Relaxed structures: HO

Hydrostatic pressure was applied to HO. The atoms and the lattice relaxed at each pressure.

HO (P41212), relaxed in HSE06+D3 (VASP) (doubtful: two programs disagree under rVV10):
{"group": "P4_12_12", "cell": {"a": 4.033, "c": 7.617}, "sites": [["H", "8b", 0.0647, 0.2952, 0.126], ["O", "8b", 0.0575, 0.8218, 0.5315]]}

HO (P41212), relaxed in rVV10 (our DFT code) (doubtful: two programs disagree under rVV10):
{"group": "P4_12_12", "cell": {"a": 3.991, "c": 7.636}, "sites": [["H", "8b", 0.0557, 0.2884, 0.1272], ["O", "8b", 0.0766, 0.8301, 0.5335]]}

HO (P41212), relaxed in r2SCAN+D3(BJ) (our DFT code) (doubtful: two programs disagree under rVV10):
{"group": "P4_12_12", "cell": {"a": 3.959, "c": 7.564}, "sites": [["H", "8b", 0.0533, 0.2879, 0.1253], ["O", "8b", 0.0756, 0.832, 0.5318]]}

HO (P41212), relaxed in LDA (VASP):
{"group": "P4_12_12", "cell": {"a": 3.816, "c": 7.16}, "sites": [["H", "8b", 0.0766, 0.3056, 0.1437], ["O", "8b", 0.0681, 0.821, 0.5385]]}

HO (P41212), relaxed in vdW-DF-cx (SIESTA):
{"group": "P4_12_12", "cell": {"a": 3.942, "c": 7.29}, "sites": [["H", "8b", 0.0814, 0.308, 0.1383], ["O", "8b", 0.0622, 0.8182, 0.5377]]}

HO (P41212), at 2 GPa, relaxed in HSE06+D3 (VASP):
{"group": "P4_12_12", "cell": {"a": 3.91, "c": 7.482}, "sites": [["H", "8b", 0.059, 0.2928, 0.1291], ["O", "8b", 0.0689, 0.8268, 0.5327]]}

HO (P41212), at 2 GPa, relaxed in rVV10 (our DFT code):
{"group": "P4_12_12", "cell": {"a": 3.897, "c": 7.517}, "sites": [["H", "8b", 0.0521, 0.288, 0.1296], ["O", "8b", 0.0846, 0.8329, 0.5344]]}

HO (P41212), at 2 GPa, relaxed in r2SCAN+D3(BJ) (our DFT code):
{"group": "P4_12_12", "cell": {"a": 3.867, "c": 7.425}, "sites": [["H", "8b", 0.0501, 0.2879, 0.128], ["O", "8b", 0.0834, 0.8347, 0.5328]]}

HO (P41212), at 2 GPa, relaxed in vdW-DF-cx (SIESTA):
{"group": "P4_12_12", "cell": {"a": 3.847, "c": 7.2}, "sites": [["H", "8b", 0.0778, 0.3058, 0.1412], ["O", "8b", 0.0711, 0.8219, 0.5387]]}

HO (P41212), at 4 GPa, relaxed in HSE06+D3 (VASP):
{"group": "P4_12_12", "cell": {"a": 3.834, "c": 7.378}, "sites": [["H", "8b", 0.0562, 0.2923, 0.1313], ["O", "8b", 0.0754, 0.8293, 0.5335]]}

HO (P41212), at 4 GPa, relaxed in rVV10 (our DFT code):
{"group": "P4_12_12", "cell": {"a": 3.833, "c": 7.429}, "sites": [["H", "8b", 0.0504, 0.2886, 0.1314], ["O", "8b", 0.0894, 0.8341, 0.5349]]}

HO (P41212), at 4 GPa, relaxed in r2SCAN+D3(BJ) (our DFT code):
{"group": "P4_12_12", "cell": {"a": 3.806, "c": 7.317}, "sites": [["H", "8b", 0.0489, 0.2884, 0.1301], ["O", "8b", 0.0879, 0.8359, 0.5336]]}

HO (P41212), at 4 GPa, relaxed in vdW-DF-cx (SIESTA):
{"group": "P4_12_12", "cell": {"a": 3.781, "c": 7.133}, "sites": [["H", "8b", 0.0758, 0.3047, 0.1434], ["O", "8b", 0.0771, 0.8242, 0.5393]]}

HO (P41212), at 6 GPa, relaxed in HSE06+D3 (VASP):
{"group": "P4_12_12", "cell": {"a": 3.776, "c": 7.297}, "sites": [["H", "8b", 0.0544, 0.2926, 0.1329], ["O", "8b", 0.0801, 0.8308, 0.534]]}

HO (P41212), at 6 GPa, relaxed in rVV10 (our DFT code):
{"group": "P4_12_12", "cell": {"a": 3.783, "c": 7.355}, "sites": [["H", "8b", 0.0495, 0.2894, 0.1328], ["O", "8b", 0.0928, 0.8347, 0.5353]]}

HO (P41212), at 6 GPa, relaxed in r2SCAN+D3(BJ) (our DFT code):
{"group": "P4_12_12", "cell": {"a": 3.759, "c": 7.233}, "sites": [["H", "8b", 0.0484, 0.2893, 0.1317], ["O", "8b", 0.0912, 0.8365, 0.5341]]}

HO (P41212), at 6 GPa, relaxed in vdW-DF-cx (SIESTA):
{"group": "P4_12_12", "cell": {"a": 3.733, "c": 7.076}, "sites": [["H", "8b", 0.0747, 0.3042, 0.1451], ["O", "8b", 0.0812, 0.8255, 0.5398]]}

HO (P41212), at 8 GPa, relaxed in HSE06+D3 (VASP):
{"group": "P4_12_12", "cell": {"a": 3.729, "c": 7.233}, "sites": [["H", "8b", 0.0533, 0.2933, 0.1341], ["O", "8b", 0.0836, 0.8316, 0.5343]]}

HO (P41212), at 8 GPa, relaxed in rVV10 (our DFT code):
{"group": "P4_12_12", "cell": {"a": 3.743, "c": 7.291}, "sites": [["H", "8b", 0.049, 0.2903, 0.134], ["O", "8b", 0.0955, 0.835, 0.5357]]}

HO (P41212), at 8 GPa, relaxed in r2SCAN+D3(BJ) (our DFT code):
{"group": "P4_12_12", "cell": {"a": 3.72, "c": 7.163}, "sites": [["H", "8b", 0.0481, 0.2903, 0.1331], ["O", "8b", 0.0937, 0.8369, 0.5345]]}

HO (P41212), at 8 GPa, relaxed in LDA (VASP):
{"group": "P4_12_12", "cell": {"a": 3.632, "c": 6.947}, "sites": [["H", "8b", 0.0727, 0.3033, 0.1503], ["O", "8b", 0.0849, 0.8275, 0.5407]]}

HO (P41212), at 8 GPa, relaxed in vdW-DF-cx (SIESTA):
{"group": "P4_12_12", "cell": {"a": 3.692, "c": 7.033}, "sites": [["H", "8b", 0.0742, 0.3043, 0.1465], ["O", "8b", 0.0845, 0.8264, 0.5402]]}
